Crystal record: MnNb2O6 (C2/m)

This crystal was built from MnV2O6 (C2/m) by replacing V by Nb.

Our DFT code relaxed the cell in r2SCAN, with our DFT code's soft PAW datasets, plane waves to 500 eV, Gaussian smearing of 0.02 eV. That geometry also served for G0W0@r2SCAN (VASP).

Computing times, on virtual CPUs of a shared AMD EPYC server
Method | k-points | One run
r2SCAN (our DFT code) | 8×8×4 | 80 s on 1 CPU
r2SCAN (VASP) | 8×8×4 | not given
r2SCAN+rVV10 (our DFT code) | 8×8×4 | 55 s on 1 CPU
TASK (GPAW) | 8×8×4 | not given
HSE06 (VASP) | 4×4×2 | not given
r2SCAN50 (VASP) | 4×4×2 | not given
G0W0@r2SCAN (VASP) | 4×4×2 | not given
evGW0@r2SCAN (VASP) | 4×4×2 | not given
PBEsol+DMFT (w2dynamics) | 10×10×10 | not given
One run is the wall time to compute the 9-atom cell from scratch, at fixed geometry with those k-points, plus any analysis of its bands, orbitals and charges, which differs between methods. DMFT's k-points and times are for primitive cells, which can have fewer atoms, and one run covers its bands and all the iterations of its loop.

The G0W0@r2SCAN k-mesh misses a band edge, which was reached by a step of 0.10 eV along the r2SCAN bands. The formation energy's elemental references include antiferromagnetic fcc Mn. Bulk MnNb2O6 was computed with parallel spins. At its relaxed geometry under PBEsol, the lower of two antiparallel starts ends within 15 meV per magnetic atom, so the true order is left open.

The crystal is monoclinic (C2/m). Its primitive cell in fractional coordinates:
a, b, c = 5.291, 5.291, 6.754 Å; α, β, γ = 113.43°, 113.43°, 41.71°
O 0.0168 0.0168 0.7055
O 0.9832 0.9832 0.2945
O 0.3029 0.3029 0.4321
O 0.6971 0.6971 0.5679
O 0.3459 0.3459 0.901
O 0.6541 0.6541 0.099
Nb 0.1821 0.1821 0.6434
Nb 0.8179 0.8179 0.3566
Mn 0 0 0

Property | r2SCAN | G0W0@r2SCAN
Band gap (eV) | 1.74 | 3.33
Formation energy (eV/atom) | −2.714 | n/a
Spin moment per atom (μB) | 0.56 | n/a
Volume per atom (Å³) | 12.65 | n/a

In r2SCAN the valence edge is mainly Mn d and O p; the conduction edge is mainly Nb d. The self-consistent evGW0@r2SCAN in the program VASP gives a band gap of 3.73 eV. r2SCAN50 typically makes a semiconductor's gap 2.2 eV too wide. The hybrid r2SCAN50 in the program VASP disagrees on the band gap, giving 6.89 eV. LDA in the program GPAW disagrees on the band gap, giving 0.85 eV. The hybrid HSE06 in our DFT code has no result, as its relaxation didn't settle in 14 steps. The hybrid r2SCAN50 in our DFT code has no result, as its relaxation didn't settle in 14 steps. Dynamical mean-field theory (PBEsol+DMFT in w2dynamics; U = 6.8 eV and J = 0.76 eV on Mn d; a static U of 8 eV on O p) describes the paramagnet at 600 K. Such results depend on U and J, and a gap is typically 0.6 eV off. The paramagnet is an insulator, whose states are 56% Mn d just below the gap and 1% just above. It has a gap of about 2.7 eV and unscreened d moments of up to 4.8 μB.

At 0 K, r2SCAN finds it unstable, with imaginary vibration at the zone centre (down to 29i cm⁻¹).